Crystal record: Sc2In3B2N7 (I4mm)

Sc2In3B2N7 was built from Sc2In3Ga2N7 (I4mm; itself made from ScN by substitution) by replacing Ga by B.

The geometry is from r2SCAN (VASP, 520 eV cutoff) under symmetry constraints. Values from PBEsol (VASP) and the machine-learned potential PET-OMat-S follow a separate relaxation.

Computing times, on virtual CPUs of a shared Intel Xeon server
Method | k-points | One run
r2SCAN (VASP) | 10×10×10 | 5.7 min on 8 CPUs
PBEsol (VASP) | 10×10×10 | 2.7 min on 8 CPUs
r2SCAN-L (VASP) | 10×10×10 | 6.7 min on 6 CPUs
PET-OMat-S | n/a | under 1 s on 1 CPU
One run is the wall time to compute the 14-atom cell from scratch, at fixed geometry with those k-points, plus any analysis of its bands, orbitals and charges, which differs between methods.

A machine-learned potential finds that this structure, once disturbed, distorts and gains at least 505 meV per atom. The density of states is a broadened average over interpolated bands, and can be 20% or more from the value at the Fermi level itself.

Tetragonal, I4mm (No. 107), with a = 3.237 Å, c = 30.231 Å
N 2a (0, 0, 0.0637), 2a (0, 0, 0.6463), 2a (0, 0, 0.2293), 2a (0, 0, 0.7915), 2a (0, 0, 0.3850), 2a (0, 0, 0.9278), 2a (0, 0, 0.4840)
Sc 2a (0, 0, 0.9881), 2a (0, 0, 0.5573)
B 2a (0, 0, 0.2766), 2a (0, 0, 0.4331)
In 2a (0, 0, 0.1365), 2a (0, 0, 0.7202), 2a (0, 0, 0.8608)

Formation energy (eV/atom): r2SCAN gives −0.155, PBEsol gives −0.126, PET-OMat-S gives −0.025
Volume per atom (Å³): r2SCAN gives 11.32, PBEsol gives 11.09, PET-OMat-S gives 11.51
Density of states within 0.4 eV of E_F (states/eV per atom): r2SCAN gives 0.28, PBEsol gives 0.28

It has no band gap in r2SCAN, and the states at the Fermi level are mainly N p.

At 0 K, PET-OMat-S finds it unstable, with imaginary vibration at the zone centre (down to 616i cm⁻¹).